Relaxed structures: Nb4SbSe8

Films of Nb4SbSe8 with (001) faces were cut to different thicknesses. Each has the bulk's composition, and bare surfaces. Indices refer to the conventional cell of the ordered crystal (F-43m). The in-plane lattice was held at the bulk's, and all atoms relaxed.

Nb4SbSe8 (F-43m), relaxed in PBEsol:
{"group": "F-43m", "cell": {"a": 10.566}, "sites": [["Nb", "16e", 0.1016, 0.1016, 0.3984], ["Sb", "4a", 0, 0, 0], ["Se", "16e", 0.134, 0.134, 0.634], ["Se", "16e", 0.1447, 0.1447, 0.1447]]}

Nb4SbSe8 (F-43m), relaxed in r2SCAN+D3(BJ):
{"group": "F-43m", "cell": {"a": 10.626}, "sites": [["Nb", "16e", 0.1013, 0.1013, 0.3987], ["Sb", "4a", 0, 0, 0], ["Se", "16e", 0.1334, 0.1334, 0.6334], ["Se", "16e", 0.1435, 0.1435, 0.1435]]}

The (001) surface of Nb4SbSe8 (F-43m), 5.3 Å film, relaxed in r2SCAN:
13
Lattice="7.5696 0 0 0 7.5696 0 0 0 16.0573" pbc="T T F"
Se 0 1.774 6.319
Se 0 5.796 6.319
Se 3.785 1.555 6.506
Se 3.785 6.015 6.506
Nb 1.658 0 7.174
Nb 5.911 0 7.174
Sb 3.785 3.785 8.029
Nb 0 1.658 8.883
Nb 0 5.911 8.883
Se 1.555 3.785 9.551
Se 6.015 3.785 9.551
Se 1.774 0 9.738
Se 5.796 0 9.738

The (001) surface of Nb4SbSe8 (F-43m), 5.3 Å film, relaxed in PBEsol:
13
Lattice="7.4712 0 0 0 7.4712 0 0 0 16.0573" pbc="T T F"
Se 3.736 1.496 6.491
Se 0 1.938 6.494
Se 0 5.533 6.494
Se 3.736 5.975 6.491
Nb 1.58 0 7.102
Nb 5.891 0 7.102
Sb 3.736 3.736 8.029
Nb 0 1.58 8.955
Nb 0 5.891 8.955
Se 1.938 0 9.563
Se 5.533 0 9.563
Se 1.496 3.736 9.566
Se 5.975 3.736 9.566

The (001) surface of Nb4SbSe8 (F-43m), 10.6 Å film, relaxed in r2SCAN:
26
Lattice="7.5696 0 0 0 7.5696 0 0 0 21.3388" pbc="T T F"
Se 3.785 1.531 6.373
Se 3.785 6.039 6.373
Se 0 1.844 6.542
Se 0 5.726 6.542
Nb 1.686 0 7.123
Nb 5.884 0 7.123
Sb 3.785 3.785 7.89
Nb 0 1.428 9.096
Nb 0 6.141 9.096
Se 2.071 0 9.546
Se 5.498 0 9.546
Se 1.634 3.785 9.483
Se 5.935 3.785 9.483
Se 3.785 1.713 11.793
Se 3.785 5.856 11.793
Se 0 2.15 11.856
Se 0 5.419 11.856
Nb 2.357 3.785 12.243
Nb 5.213 3.785 12.243
Sb 0 0 13.449
Nb 3.785 2.099 14.216
Nb 3.785 5.471 14.216
Se 1.941 3.785 14.797
Se 5.629 3.785 14.797
Se 2.254 0 14.966
Se 5.316 0 14.966

The (001) surface of Nb4SbSe8 (F-43m), 10.6 Å film, relaxed in PBEsol:
26
Lattice="7.4712 0 0 0 7.4712 0 0 0 21.3388" pbc="T T F"
Se 3.736 1.458 6.378
Se 3.736 6.013 6.378
Se 0 1.9 6.658
Se 0 5.571 6.658
Nb 1.626 0 7.178
Nb 5.845 0 7.178
Sb 3.736 3.736 7.823
Nb 0 1.479 9.179
Nb 0 5.993 9.179
Se 1.595 3.736 9.491
Se 5.876 3.736 9.491
Se 2.034 0 9.596
Se 5.437 0 9.596
Se 3.736 1.701 11.743
Se 3.736 5.77 11.743
Se 0 2.141 11.848
Se 0 5.33 11.848
Nb 2.257 3.736 12.16
Nb 5.214 3.736 12.16
Sb 0 0 13.516
Nb 3.736 2.11 14.161
Nb 3.736 5.362 14.161
Se 1.835 3.736 14.681
Se 5.636 3.736 14.681
Se 2.277 0 14.961
Se 5.194 0 14.961

The (001) surface of Nb4SbSe8 (F-43m), 15.8 Å film, relaxed in r2SCAN:
39
Lattice="7.5696 0 0 0 7.5696 0 0 0 26.6204" pbc="T T F"
Se 3.785 1.517 6.331
Se 3.785 6.052 6.331
Se 0 1.83 6.512
Se 0 5.74 6.512
Nb 1.695 0 7.117
Nb 5.875 0 7.117
Sb 3.785 3.785 7.816
Nb 0 1.415 9.066
Nb 0 6.155 9.066
Se 1.664 3.785 9.436
Se 5.906 3.785 9.436
Se 2.081 0 9.548
Se 5.489 0 9.548
Se 0 2.194 11.775
Se 0 5.375 11.775
Se 3.785 1.775 11.932
Se 3.785 5.794 11.932
Nb 2.269 3.785 12.184
Nb 5.3 3.785 12.184
Sb 0 0 13.31
Nb 3.785 2.269 14.436
Nb 3.785 5.3 14.436
Se 1.775 3.785 14.688
Se 5.794 3.785 14.688
Se 2.194 0 14.846
Se 5.375 0 14.846
Se 0 2.081 17.072
Se 0 5.489 17.072
Se 3.785 1.664 17.185
Se 3.785 5.906 17.185
Nb 1.415 0 17.555
Nb 6.155 0 17.555
Sb 3.785 3.785 18.804
Nb 0 1.695 19.504
Nb 0 5.875 19.504
Se 1.83 0 20.108
Se 5.74 0 20.108
Se 1.517 3.785 20.289
Se 6.052 3.785 20.289

The (001) surface of Nb4SbSe8 (F-43m), 15.8 Å film, relaxed in PBEsol:
39
Lattice="7.4712 0 0 0 7.4712 0 0 0 26.6204" pbc="T T F"
Se 3.736 1.476 6.374
Se 3.736 5.995 6.374
Se 0 1.859 6.627
Se 0 5.612 6.627
Nb 1.66 0 7.189
Nb 5.811 0 7.189
Sb 3.736 3.736 7.852
Nb 0 1.44 9.151
Nb 0 6.031 9.151
Se 1.612 3.736 9.505
Se 5.859 3.736 9.505
Se 2.063 0 9.611
Se 5.409 0 9.611
Se 0 2.183 11.794
Se 0 5.288 11.794
Se 3.736 1.728 11.922
Se 3.736 5.743 11.922
Nb 2.23 3.736 12.21
Nb 5.241 3.736 12.21
Sb 0 0 13.31
Nb 3.736 2.23 14.411
Nb 3.736 5.241 14.411
Se 1.728 3.736 14.699
Se 5.743 3.736 14.699
Se 2.183 0 14.827
Se 5.288 0 14.827
Se 0 2.063 17.009
Se 0 5.409 17.009
Se 3.736 1.612 17.116
Se 3.736 5.859 17.116
Nb 1.44 0 17.469
Nb 6.031 0 17.469
Sb 3.736 3.736 18.769
Nb 0 1.66 19.431
Nb 0 5.811 19.431
Se 1.859 0 19.994
Se 5.612 0 19.994
Se 1.476 3.736 20.246
Se 5.995 3.736 20.246

The (001) surface of Nb4SbSe8 (F-43m), 15.8 Å film, relaxed in r2SCAN+D3(BJ):
39
Lattice="7.5137 0 0 0 7.5137 0 0 0 26.6204" pbc="T T F"
Se 3.757 1.52 6.334
Se 3.757 5.994 6.334
Se 0 1.834 6.541
Se 0 5.68 6.541
Nb 1.687 0 7.142
Nb 5.827 0 7.142
Sb 3.757 3.757 7.84
Nb 0 1.413 9.091
Nb 0 6.101 9.091
Se 1.647 3.757 9.461
Se 5.866 3.757 9.461
Se 2.079 0 9.571
Se 5.434 0 9.571
Se 0 2.174 11.784
Se 0 5.34 11.784
Se 3.757 1.743 11.933
Se 3.757 5.77 11.933
Nb 2.253 3.757 12.19
Nb 5.261 3.757 12.19
Sb 0 0 13.31
Nb 3.757 2.253 14.431
Nb 3.757 5.261 14.431
Se 1.743 3.757 14.687
Se 5.77 3.757 14.687
Se 2.174 0 14.837
Se 5.34 0 14.837
Se 0 2.079 17.049
Se 0 5.434 17.049
Se 3.757 1.647 17.16
Se 3.757 5.866 17.16
Nb 1.413 0 17.529
Nb 6.101 0 17.529
Sb 3.757 3.757 18.781
Nb 0 1.687 19.478
Nb 0 5.827 19.478
Se 1.834 0 20.08
Se 5.68 0 20.08
Se 1.52 3.757 20.286
Se 5.994 3.757 20.286
